Nb2W3MoC6 (Pmm2)

The starting structure is that of WC (P-6m2), with 1/6 of the W replaced by Mo and 1/3 of the W replaced by Nb in one ordered arrangement.

Our DFT code relaxed the cell in r2SCAN, with our DFT code's soft PAW datasets, plane waves to 500 eV, Gaussian smearing of 0.1 eV. A copy was also relaxed with PBEsol (our DFT code) and the machine-learned potential PET-OMat-S.

Computing times, on virtual CPUs of a shared AMD EPYC server
Method | k-points | One run
r2SCAN (our DFT code) | 12×12×2 | 2.7 min on 1 CPU
r2SCAN (VASP) | 12×12×2 | not given
PBEsol (our DFT code) | 12×12×2 | 88 s on 1 CPU
MS1 (VASP) | 12×12×2 | not given
SCAN (VASP) | 12×12×2 | not given
HSE06 (our DFT code) | 11×11×2 | 88 s on 4 CPUs
PET-OMat-S | n/a | under 1 s on 1 CPU
PBEsol+DMFT (w2dynamics) | 12×12×2 | not given
One run is the wall time to compute the 12-atom cell from scratch, at fixed geometry with those k-points, plus any analysis of its bands, orbitals and charges, which differs between methods. DMFT's k-points and times are for primitive cells, which can have fewer atoms, and one run covers its bands and all the iterations of its loop.

The formation energy's elemental references include diamond-cubic C. The density of states is a broadened average over interpolated bands, and can be 20% or more from the value at the Fermi level itself.

{"space_group": "Pmm2 (No. 25)", "abc_angstrom": [2.842, 2.957, 15.376], "angles": [90, 90, 90], "sites": [["C", "1d", 0.5, 0.5, 0.0518], ["C", "1c", 0.5, 0, 0.2265], ["C", "1d", 0.5, 0.5, 0.3888], ["C", "1c", 0.5, 0, 0.5514], ["C", "1d", 0.5, 0.5, 0.727], ["C", "1c", 0.5, 0, 0.8884], ["Nb", "1b", 0, 0.5, 0.1674], ["Nb", "1a", 0, 0, 0.668], ["Mo", "1a", 0, 0, 0.9977], ["W", "1a", 0, 0, 0.3341], ["W", "1b", 0, 0.5, 0.4976], ["W", "1b", 0, 0.5, 0.8346]]}

At 0 K, PBEsol finds no imaginary vibration at the zone centre.

Method | Formation energy (eV/atom) | Bulk modulus (GPa) | Density of states within 0.4 eV of E_F (states/eV per atom) | Shear modulus (GPa)
r2SCAN | −0.219 | n/a | 0.44 | n/a
PBEsol | −0.217 | 357 | 0.46 | 215
PET-OMat-S | −0.195 | 334 | n/a | 211